Crystal record: BeGeAs2 (R3m)

BeGeAs2 was derived from BeSnAs2 (R3m; itself made from AlAs by substitution) by replacing Sn by Ge.

Method
Structure relaxed by PBEsol in a DFT program. Relaxed separately: the machine-learned potential PET-MAD-S 1.6.

Computing times, on virtual CPUs of a shared Intel Xeon (Granite Rapids) server
Method | k-points | One run
PBEsol | 10×10×10 | 69 s on 1 CPU
PET-MAD-S 1.6 | n/a | under 1 s on 1 CPU
One run is the wall time to compute the 4-atom cell from scratch, at fixed geometry with those k-points, plus any analysis of its bands, orbitals and charges, which differs between methods.

The density of states is a broadened average over interpolated bands, and can be 20% or more from the value at the Fermi level itself.

Properties
Method | Formation energy (eV/atom) | Volume per atom (Å³) | Bulk modulus (GPa) | Density of states at E_F (states/eV per atom)
PBEsol | −0.109 | 19.59 | n/a | 0.05
PET-MAD-S 1.6 | −0.188 | 19.97 | 67 | n/a

It has no band gap in PBEsol.

Stability
At 0 K, PET-MAD-S 1.6 finds no imaginary vibration in a supercell of 32 atoms.

Structure
The crystal is trigonal (R3m). Its primitive cell in POSCAR format:
BeGeAs2
1.0
1.9093 1.1024 6.205
-1.9093 1.1024 6.205
0 -2.2047 6.205
Be As Ge
1 2 1
Direct
0.9917 0.9917 0.9917
0.6359 0.6359 0.6359
0.1149 0.1149 0.1149
0.5075 0.5075 0.5075